Ba4Cu8Te5Se3 (Pm)

Ba4Cu8Te5Se3 was modelled from BaCu2Te2 (Pnma) by replacing 37.5% of the Te by Se in an ordered pattern.

Structure relaxed by PBEsol in the program Quantum ESPRESSO. Also run on that structure: the hybrid HSE06 (VASP). Relaxed separately: the machine-learned potential MACE-MPA-0.

Computing times, on virtual CPUs of a shared Intel Xeon server
Method | k-points | One run
PBEsol (Quantum ESPRESSO) | 2×5×2 | 7.2 min on 8 CPUs
r2SCAN (VASP) | 2×5×2 | not given
M05 (VASP) | 1×3×1 | not given
HSE06 (VASP) | 1×3×1 | not given
MACE-MPA-0 | n/a | 1 s on 1 CPU
One run is the wall time to compute the 20-atom cell from scratch, at fixed geometry with those k-points, plus any analysis of its bands, orbitals and charges, which differs between methods.

Spin-orbit coupling is left out of the properties listed below, though the crystal holds Te.

The crystal is monoclinic (Pm). Its primitive cell in extended XYZ format, in Å:
20
Lattice="9.7899 0 0.0033 0 4.3109 0 0.0029 0 11.0323" pbc="T T T"
Cu 5.521 1.078 4.31
Cu 4.453 3.233 6.851
Cu 9.425 3.233 9.949
Cu 0.634 1.078 1.138
Cu 5.58 1.078 10.463
Cu 4.119 3.233 0.354
Cu 8.933 3.233 5.058
Cu 0.731 1.078 5.999
Te 8.21 1.078 10.606
Te 3.397 1.078 5.952
Te 9.492 1.078 3.598
Te 0.244 3.233 7.422
Te 4.572 1.078 1.858
Se 1.628 3.233 0.426
Se 6.463 3.233 5.101
Se 5.148 3.233 9.164
Ba 7.183 1.078 7.403
Ba 2.441 3.233 3.529
Ba 7.319 3.233 2
Ba 2.436 1.078 9.174

Property | Method and value
Band gap (eV) | PBEsol gives 0.48, HSE06 gives 1.37
Formation energy (eV/atom) | PBEsol gives −0.778, MACE-MPA-0 gives −0.800
Volume per atom (Å³) | PBEsol gives 23.28, MACE-MPA-0 gives 25.07
Bulk modulus (GPa) | MACE-MPA-0 gives 49

In PBEsol the gap is nearly direct; the valence edge is mainly Te p and Cu d. M05 typically makes a semiconductor's gap 0.8 eV too wide. The hybrid M05 in the program VASP disagrees on the band gap, giving 2.05 eV.

At 0 K, MACE-MPA-0 finds no imaginary vibration in a supercell of 80 atoms. Its PBEsol energy of mixing from BaCu2Te2 and BaCu2Se2 in the Pnma structure is +7 meV/atom.